CdHg2S3 (Imm2)

This crystal was derived from CdHg2Te3 (Imm2; itself made from HgTe by substitution) by replacing Te by S.

Structure relaxed by PBEsol in the program VASP. Also run on that structure: mBJ (VASP) and PBE (GPAW). Relaxed separately: the machine-learned potential MACE-MPA-0.

Computing times, on virtual CPUs of a shared server
Method | k-points | One run
PBEsol (VASP) | 7×7×7 | not given
PBE (GPAW) | 7×7×7 | 5.3 min on 2 CPUs
mBJ (VASP) | 7×7×7 | not given
MACE-MPA-0 | n/a | under 1 s on 1 CPU
One run is the wall time to compute the 6-atom cell from scratch, at fixed geometry with those k-points, plus any analysis of its bands, orbitals and charges, which differs between methods.

Spin-orbit coupling is left out of the properties listed below, though the crystal holds Hg. The formation energy's elemental references include the S8 molecule.

The crystal is orthorhombic (Imm2). Its primitive cell in POSCAR format:
CdHg2S3
1.0
-4.1555 0 0
0 -5.8638 0
2.0777 -2.9319 6.225
Cd S Hg
1 3 2
Direct
0.5 0.5009 0
0.6658 0.0858 0.3315
0.3342 0.4173 0.6685
0 0.7463 0
0.1664 0.8335 0.3327
0.8336 0.1662 0.6673

Cd has 4 S at 2.53 Å; Hg has 4 S at 2.55 Å.

Property | Method and value
Band gap (eV) | PBEsol gives 0.00, mBJ gives 1.25, PBE gives 0.10
Formation energy (eV/atom) | PBEsol gives −0.321, MACE-MPA-0 gives −0.304
Volume per atom (Å³) | PBEsol gives 25.28, MACE-MPA-0 gives 26.85
Bulk modulus (GPa) | PBEsol gives 61, MACE-MPA-0 gives 49
Harmonic-mean electron mass (m_e) | mBJ gives 0.154
Harmonic-mean hole mass (m_e) | mBJ gives 0.35
Shear modulus (GPa) | MACE-MPA-0 gives 15
Debye temperature from elasticity (K) | MACE-MPA-0 gives 173

It has no band gap in PBEsol. Local-orbital RPBE in the program SIESTA disagrees on the formation energy, giving −0.551 eV/atom. The force field Stillinger-Weber disagrees on the Debye temperature from elasticity, giving 237 K.

At 0 K, PBEsol finds no imaginary vibration at the zone centre.